Relaxed structures: CuAuSn

Films of CuAuSn with (001) faces were cut to different thicknesses. Each has the bulk's composition, and bare surfaces. The in-plane lattice was held at the bulk's, and all atoms relaxed.

The (001) surface of CuAuSn (I4/mmm), 6.5 Å film, relaxed in PBE (VASP):
6
Lattice="4.1686 0 0 0 4.1686 0 0 0 17.0237" pbc="T T F"
Sn 0 0 6.557
Au 2.084 2.084 6.816
Cu 2.084 0 8.512
Cu 0 2.084 8.512
Au 2.084 2.084 10.208
Sn 0 0 10.467

The (001) surface of CuAuSn (I4/mmm), 13.0 Å film, relaxed in PBE (VASP):
12
Lattice="4.1686 0 0 0 4.1686 0 0 0 23.5011" pbc="T T F"
Sn 0 0 6.455
Au 2.084 2.084 6.821
Cu 2.084 0 8.497
Cu 0 2.084 8.497
Au 2.084 2.084 10.245
Sn 0 0 10.441
Sn 2.084 2.084 13.06
Au 0 0 13.256
Cu 2.084 0 15.004
Cu 0 2.084 15.004
Au 0 0 16.68
Sn 2.084 2.084 17.046

The (001) surface of CuAuSn (I4/mmm), 19.4 Å film, relaxed in PBE (VASP):
18
Lattice="4.1686 0 0 0 4.1686 0 0 0 29.9784" pbc="T T F"
Sn 0 0 6.418
Au 2.084 2.084 6.787
Cu 2.084 0 8.479
Cu 0 2.084 8.479
Au 2.084 2.084 10.221
Sn 0 0 10.457
Sn 2.084 2.084 13
Au 0 0 13.28
Cu 2.084 0 14.989
Cu 0 2.084 14.989
Au 0 0 16.698
Sn 2.084 2.084 16.979
Sn 0 0 19.521
Au 2.084 2.084 19.757
Cu 2.084 0 21.499
Cu 0 2.084 21.499
Au 2.084 2.084 23.192
Sn 0 0 23.56
